Relaxed structures: LaZn3Si2

In LaZn3Si2, a fraction x of the Si atoms was replaced by Pb. Every composition used one cell of 12 atoms with 4 of these sites, and the atoms and the lattice relaxed.

La2Zn6PbSi3 (P-6m2), unstable to distortion according to a learned potential, relaxed in PBEsol (VASP):
{"group": "P-6m2", "cell": {"a": 5.602, "c": 8.41}, "sites": [["La", "1e", "2/3", "1/3", 0], ["La", "1f", "2/3", "1/3", 0.5], ["Pb", "1a", 0, 0, 0], ["Si", "1b", 0, 0, 0.5], ["Si", "1c", "1/3", "2/3", 0], ["Si", "1d", "1/3", "2/3", 0.5], ["Zn", "6n", 0.1722, 0.3444, 0.2663]]}

LaZn3PbSi (P63/mmc), unstable to distortion according to a learned potential, relaxed in PBEsol (VASP):
{"group": "P6_3/mmc", "cell": {"a": 5.68, "c": 8.812}, "sites": [["La", "2b", 0, 0, 0.25], ["Pb", "2d", "1/3", "2/3", 0.75], ["Si", "2c", "1/3", "2/3", 0.25], ["Zn", "6g", 0, 0.5, 0]]}

La2Zn6Pb3Si (P-6m2), unstable to distortion according to a learned potential, relaxed in PBEsol (VASP):
{"group": "P-6m2", "cell": {"a": 5.822, "c": 8.977}, "sites": [["La", "1a", 0, 0, 0], ["La", "1b", 0, 0, 0.5], ["Pb", "1c", "1/3", "2/3", 0], ["Pb", "1d", "1/3", "2/3", 0.5], ["Pb", "1e", "2/3", "1/3", 0], ["Si", "1f", "2/3", "1/3", 0.5], ["Zn", "6n", 0.51, 0.0199, 0.266]]}

LaZn3Pb2 (P6/mmm), relaxed in r2SCAN (VASP):
{"group": "P6/mmm", "cell": {"a": 5.946, "c": 4.707}, "sites": [["La", "1a", 0, 0, 0], ["Pb", "2c", "1/3", "2/3", 0], ["Zn", "3g", 0, 0.5, 0.5]]}

LaZn3Pb2 (P6/mmm), relaxed in PBEsol (VASP):
{"group": "P6/mmm", "cell": {"a": 5.839, "c": 4.758}, "sites": [["La", "1a", 0, 0, 0], ["Pb", "2c", "1/3", "2/3", 0], ["Zn", "3g", 0, 0.5, 0.5]]}
